BaCaO4 (Cmme)

BaCaO4 was built from BaO2 (I4/mmm) by making a 2 + 2 superlattice of Ba and Ca (110) planes.

The geometry is from HSE06 (VASP, 520 eV cutoff) under symmetry constraints. Single-point runs followed with TPSS (Quantum ESPRESSO). Values from r2SCAN (VASP) and the machine-learned potential MACE-MPA-0 follow a separate relaxation.

Computing times, on virtual CPUs of a shared Intel Xeon server
Method | k-points | One run
HSE06 (VASP) | 4×4×2 | not given
r2SCAN (VASP) | 6×6×3 | not given
TPSS (Quantum ESPRESSO) | 6×6×3 | 5.2 min on 8 CPUs
OFR2 (VASP) | 6×6×3 | not given
B1WC (VASP) | 4×4×2 | not given
MACE-MPA-0 | n/a | under 1 s on 1 CPU
One run is the wall time to compute the 12-atom cell from scratch, at fixed geometry with those k-points, plus any analysis of its bands, orbitals and charges, which differs between methods. Semilocal runs correct the energies, forces and stresses of HSE06 (VASP) for a coarse k-mesh, and a single run's time leaves them out.

A machine-learned potential finds that this structure, once disturbed, distorts and gains at least 57 meV per atom. The HSE06 k-mesh is coarse, which can put its gap about 0.05 eV off.

The crystal is orthorhombic (Cmme). Its primitive cell in fractional coordinates:
a, b, c = 4.276, 4.276, 9.984 Å; α, β, γ = 90°, 90°, 106.55°
O 0.3917 0.6083 0.9836
O 0.3929 0.6071 0.5229
O 0.8929 0.1071 0.2271
O 0.8917 0.1083 0.7664
O 0.6083 0.3917 0.9836
O 0.6071 0.3929 0.5229
O 0.1071 0.8929 0.2271
O 0.1083 0.8917 0.7664
Ca 0 0 0.9892
Ca 0.5 0.5 0.7608
Ba 0 0 0.5097
Ba 0.5 0.5 0.2403

Property | HSE06 | r2SCAN | MACE-MPA-0 | TPSS
Band gap (eV) | 4.08 | 2.94 | n/a | 2.61
Formation energy (eV/atom) | −1.904 | −2.074 | −1.982 | n/a
Volume per atom (Å³) | 14.58 | 14.52 | 15.26 | n/a
Harmonic-mean electron mass (m_e) | 0.668 | 0.688 | n/a | n/a
Harmonic-mean hole mass (m_e) | 2.76 | 2.71 | n/a | n/a

In HSE06 the gap is direct in this ordered cell; the valence edge is mainly O p; the conduction edge is mainly Ba d and Ca d.

At 0 K, MACE-MPA-0 finds it unstable, with imaginary vibration at the zone centre (down to 239i cm⁻¹).